Relaxed structures: TaWSe2Te2

One point defect at a time was put into TaWSe2Te2: Te vacancy (site 3 of 4); Ta vacancy (next to 6 Se). The perfect cell has 36 atoms. Its lattice was held, and the atoms relaxed.

TaWSe2Te2 (P3m1), relaxed in r2SCAN+rVV10:
{"group": "P3m1", "cell": {"a": 3.492, "c": 27.227}, "sites": [["Se", "1a", 0, 0, 0.3024], ["Se", "1a", 0, 0, 0.9497], ["Se", "1b", "1/3", "2/3", 0.0645], ["Se", "1b", "1/3", "2/3", 0.1855], ["Ta", "1a", 0, 0, 0.125], ["Ta", "1b", "1/3", "2/3", 0.8908], ["Te", "1a", 0, 0, 0.4278], ["Te", "1a", 0, 0, 0.8205], ["Te", "1b", "1/3", "2/3", 0.5576], ["Te", "1b", "1/3", "2/3", 0.6912], ["W", "1a", 0, 0, 0.6243], ["W", "1b", "1/3", "2/3", 0.3606]]}

TaWSe2Te2 (P3m1), relaxed in rVV10:
{"group": "P3m1", "cell": {"a": 3.544, "c": 27.315}, "sites": [["Se", "1a", 0, 0, 0.3013], ["Se", "1a", 0, 0, 0.9507], ["Se", "1b", "1/3", "2/3", 0.0639], ["Se", "1b", "1/3", "2/3", 0.1867], ["Ta", "1a", 0, 0, 0.1252], ["Ta", "1b", "1/3", "2/3", 0.891], ["Te", "1a", 0, 0, 0.4285], ["Te", "1a", 0, 0, 0.8196], ["Te", "1b", "1/3", "2/3", 0.5565], ["Te", "1b", "1/3", "2/3", 0.6921], ["W", "1a", 0, 0, 0.6242], ["W", "1b", "1/3", "2/3", 0.3603]]}

A neutral Te vacancy (site 3 of 4) in TaWSe2Te2 (P3m1), 36-atom cell, relaxed in r2SCAN+rVV10:
{"group": "P31m", "cell": {"a": 6.049, "c": 27.227}, "sites": [["Se", "1a", 0, 0, 0.8149], ["Se", "1a", 0, 0, 0.9359], ["Se", "2b", "1/3", "2/3", 0.8149], ["Se", "2b", "1/3", "2/3", 0.9359], ["Se", "3c", 0, 0.333, 0.6979], ["Se", "3c", 0, 0.3338, 0.0508], ["Ta", "1a", 0, 0, 0.1094], ["Ta", "2b", "1/3", "2/3", 0.1098], ["Ta", "3c", 0, "1/3", 0.8754], ["Te", "1a", 0, 0, 0.4483], ["Te", "2b", "1/3", "2/3", 0.3093], ["Te", "2b", "1/3", "2/3", 0.4363], ["Te", "3c", 0, 0.3325, 0.1801], ["Te", "3c", 0, 0.3343, 0.5725], ["W", "1a", 0, 0, 0.6395], ["W", "2b", "1/3", "2/3", 0.6398], ["W", "3c", 0, 0.2913, 0.374]]}

A neutral Te vacancy (site 3 of 4) in TaWSe2Te2 (P3m1), 36-atom cell, relaxed in rVV10:
{"group": "P31m", "cell": {"a": 6.139, "c": 27.315}, "sites": [["Se", "1a", 0, 0, 0.814], ["Se", "1a", 0, 0, 0.9368], ["Se", "2b", "1/3", "2/3", 0.814], ["Se", "2b", "1/3", "2/3", 0.9368], ["Se", "3c", 0, 0.3329, 0.6988], ["Se", "3c", 0, 0.3339, 0.0501], ["Ta", "1a", 0, 0, 0.1094], ["Ta", "2b", "1/3", "2/3", 0.11], ["Ta", "3c", 0, 0.3333, 0.8754], ["Te", "1a", 0, 0, 0.45], ["Te", "2b", "1/3", "2/3", 0.308], ["Te", "2b", "1/3", "2/3", 0.4366], ["Te", "3c", 0, 0.3323, 0.1813], ["Te", "3c", 0, 0.3345, 0.5715], ["W", "1a", 0, 0, 0.6394], ["W", "2b", "1/3", "2/3", 0.6398], ["W", "3c", 0, 0.2882, 0.3737]]}

A neutral Ta vacancy (next to 6 Se) in TaWSe2Te2 (P3m1), 36-atom cell, relaxed in r2SCAN+rVV10 (doubtful: the result may have an error that comes from the set-up or the analysis):
{"group": "P31m", "cell": {"a": 6.049, "c": 27.227}, "sites": [["Se", "1a", 0, 0, 0.0458], ["Se", "1a", 0, 0, 0.7015], ["Se", "2b", "1/3", "2/3", 0.0454], ["Se", "2b", "1/3", "2/3", 0.7017], ["Se", "3c", 0, 0.3332, 0.9329], ["Se", "3c", 0, 0.6716, 0.8195], ["Ta", "2b", "1/3", "2/3", 0.8751], ["Ta", "3c", 0, 0.6662, 0.1045], ["Te", "1a", 0, 0, 0.175], ["Te", "1a", 0, 0, 0.5763], ["Te", "2b", "1/3", "2/3", 0.1751], ["Te", "2b", "1/3", "2/3", 0.5762], ["Te", "3c", 0, 0.6667, 0.3085], ["Te", "3c", 0, 0.6667, 0.4422], ["W", "1a", 0, 0, 0.3754], ["W", "2b", "1/3", "2/3", 0.3754], ["W", "3c", 0, 0.6663, 0.6435]]}

A neutral Ta vacancy (next to 6 Se) in TaWSe2Te2 (P3m1), 36-atom cell, relaxed in rVV10 (doubtful: the result may have an error that comes from the set-up or the analysis):
{"group": "P31m", "cell": {"a": 6.139, "c": 27.315}, "sites": [["Se", "1a", 0, 0, 0.0448], ["Se", "1a", 0, 0, 0.7025], ["Se", "2b", "1/3", "2/3", 0.0444], ["Se", "2b", "1/3", "2/3", 0.7028], ["Se", "3c", 0, 0.3305, 0.9332], ["Se", "3c", 0, 0.6732, 0.8188], ["Ta", "2b", "1/3", "2/3", 0.8751], ["Ta", "3c", 0, 0.6662, 0.1044], ["Te", "1a", 0, 0, 0.1759], ["Te", "1a", 0, 0, 0.5754], ["Te", "2b", "1/3", "2/3", 0.176], ["Te", "2b", "1/3", "2/3", 0.5753], ["Te", "3c", 0, "2/3", 0.4434], ["Te", "3c", 0, 0.6667, 0.3076], ["W", "1a", 0, 0, 0.3755], ["W", "2b", "1/3", "2/3", 0.3755], ["W", "3c", 0, 0.6661, 0.6437]]}
